Relaxed structures: ScHf2Pt9

In ScHf2Pt9, one Hf atom in 8 was replaced by Y, Zr or W. All runs used one cell of 48 atoms, in which the atoms and the lattice relaxed.

Y substituting for Hf in ScHf2Pt9 (P4/mmm), 1 in 8, relaxed in r2SCAN:
{"group": "I4mm", "cell": {"a": 8.008, "c": 24.029}, "sites": [["Hf", "2a", 0, 0, 0.165], ["Hf", "2a", 0, 0, 0.3346], ["Hf", "2a", 0, 0, 0.666], ["Hf", "4b", 0, 0.5, 0.1652], ["Hf", "4b", 0, 0.5, 0.3347], ["Pt", "8c", 0.2461, 0.2461, 0.333], ["Pt", "8c", 0.2495, 0.2495, 0.5005], ["Pt", "8c", 0.2496, 0.2496, 0.1664], ["Pt", "8d", 0, 0.249, 0.4169], ["Pt", "8d", 0, 0.2491, 0.2494], ["Pt", "8d", 0, 0.2496, 0.5837], ["Pt", "8d", 0, 0.2498, 0.0835], ["Pt", "8d", 0, 0.2543, 0.7485], ["Pt", "8d", 0, 0.2546, 0.918], ["Sc", "2a", 0, 0, 0.5004], ["Sc", "2a", 0, 0, 0.9995], ["Sc", "4b", 0, 0.5, 0.0002], ["Y", "2a", 0, 0, 0.8343]]}

Y substituting for Hf in ScHf2Pt9 (P4/mmm), 1 in 8, relaxed in PBEsol:
{"group": "I4mm", "cell": {"a": 7.962, "c": 23.879}, "sites": [["Hf", "2a", 0, 0, 0.165], ["Hf", "2a", 0, 0, 0.3346], ["Hf", "2a", 0, 0, 0.666], ["Hf", "4b", 0, 0.5, 0.1652], ["Hf", "4b", 0, 0.5, 0.3347], ["Pt", "8c", 0.2465, 0.2465, 0.3331], ["Pt", "8c", 0.2495, 0.2495, 0.5005], ["Pt", "8c", 0.2496, 0.2496, 0.1664], ["Pt", "8d", 0, 0.2491, 0.417], ["Pt", "8d", 0, 0.2492, 0.2495], ["Pt", "8d", 0, 0.2497, 0.5835], ["Pt", "8d", 0, 0.2499, 0.0833], ["Pt", "8d", 0, 0.2538, 0.7487], ["Pt", "8d", 0, 0.2541, 0.918], ["Sc", "2a", 0, 0, 0.5004], ["Sc", "2a", 0, 0, 0.9995], ["Sc", "4b", 0, 0.5, 0.0001], ["Y", "2a", 0, 0, 0.8343]]}

Zr substituting for Hf in ScHf2Pt9 (P4/mmm), 1 in 8, relaxed in r2SCAN:
{"group": "I4mm", "cell": {"a": 7.998, "c": 23.985}, "sites": [["Hf", "2a", 0, 0, 0.1653], ["Hf", "2a", 0, 0, 0.3347], ["Hf", "2a", 0, 0, 0.6655], ["Hf", "4b", 0, 0.5, 0.1652], ["Hf", "4b", 0, 0.5, 0.3347], ["Pt", "8c", 0.2496, 0.2496, 0.333], ["Pt", "8c", 0.2499, 0.2499, 0.5001], ["Pt", "8c", 0.2499, 0.2499, 0.1669], ["Pt", "8d", 0, 0.2499, 0.2499], ["Pt", "8d", 0, 0.2499, 0.4164], ["Pt", "8d", 0, 0.2499, 0.5837], ["Pt", "8d", 0, 0.2499, 0.0836], ["Pt", "8d", 0, 0.2505, 0.9165], ["Pt", "8d", 0, 0.2505, 0.7498], ["Sc", "2a", 0, 0, 0.5001], ["Sc", "2a", 0, 0, 0.9999], ["Sc", "4b", 0, 0.5, 0.0001], ["Zr", "2a", 0, 0, 0.8347]]}

Zr substituting for Hf in ScHf2Pt9 (P4/mmm), 1 in 8, relaxed in PBEsol:
{"group": "I4mm", "cell": {"a": 7.954, "c": 23.838}, "sites": [["Hf", "2a", 0, 0, 0.1653], ["Hf", "2a", 0, 0, 0.3347], ["Hf", "2a", 0, 0, 0.6655], ["Hf", "4b", 0, 0.5, 0.1653], ["Hf", "4b", 0, 0.5, 0.3346], ["Pt", "8c", 0.2497, 0.2497, 0.3331], ["Pt", "8c", 0.2499, 0.2499, 0.5001], ["Pt", "8c", 0.2499, 0.2499, 0.1668], ["Pt", "8d", 0, 0.2499, 0.2499], ["Pt", "8d", 0, 0.2499, 0.4166], ["Pt", "8d", 0, 0.2499, 0.5835], ["Pt", "8d", 0, 0.25, 0.0834], ["Pt", "8d", 0, 0.2503, 0.9166], ["Pt", "8d", 0, 0.2503, 0.7499], ["Sc", "2a", 0, 0, 0.5], ["Sc", "2a", 0, 0, 0.9999], ["Sc", "4b", 0, 0.5, 0.0001], ["Zr", "2a", 0, 0, 0.8347]]}

W substituting for Hf in ScHf2Pt9 (P4/mmm), 1 in 8, relaxed in r2SCAN:
{"group": "I4mm", "cell": {"a": 7.991, "c": 23.925}, "sites": [["Hf", "2a", 0, 0, 0.1656], ["Hf", "2a", 0, 0, 0.3349], ["Hf", "2a", 0, 0, 0.6645], ["Hf", "4b", 0, 0.5, 0.1652], ["Hf", "4b", 0, 0.5, 0.3344], ["Pt", "8c", 0.2459, 0.2459, 0.833], ["Pt", "8c", 0.2494, 0.2494, 0.9995], ["Pt", "8c", 0.2495, 0.2495, 0.6675], ["Pt", "8d", 0, 0.2453, 0.9146], ["Pt", "8d", 0, 0.246, 0.7513], ["Pt", "8d", 0, 0.2499, 0.0839], ["Pt", "8d", 0, 0.25, 0.5835], ["Pt", "8d", 0, 0.2508, 0.2506], ["Pt", "8d", 0, 0.2512, 0.4159], ["Sc", "2a", 0, 0, 0.0009], ["Sc", "2a", 0, 0, 0.4997], ["Sc", "4b", 0, 0.5, 0.0004], ["W", "2a", 0, 0, 0.8358]]}

W substituting for Hf in ScHf2Pt9 (P4/mmm), 1 in 8, relaxed in PBEsol:
{"group": "I4mm", "cell": {"a": 7.947, "c": 23.794}, "sites": [["Hf", "2a", 0, 0, 0.1656], ["Hf", "2a", 0, 0, 0.3348], ["Hf", "2a", 0, 0, 0.6645], ["Hf", "4b", 0, 0.5, 0.1652], ["Hf", "4b", 0, 0.5, 0.3344], ["Pt", "8c", 0.2461, 0.2461, 0.8331], ["Pt", "8c", 0.2494, 0.2494, 0.9996], ["Pt", "8c", 0.2496, 0.2496, 0.6673], ["Pt", "8d", 0, 0.2454, 0.9148], ["Pt", "8d", 0, 0.2461, 0.7512], ["Pt", "8d", 0, 0.2499, 0.0837], ["Pt", "8d", 0, 0.2501, 0.5834], ["Pt", "8d", 0, 0.2508, 0.2506], ["Pt", "8d", 0, 0.2511, 0.4161], ["Sc", "2a", 0, 0, 0.0009], ["Sc", "2a", 0, 0, 0.4997], ["Sc", "4b", 0, 0.5, 0.0004], ["W", "2a", 0, 0, 0.8356]]}
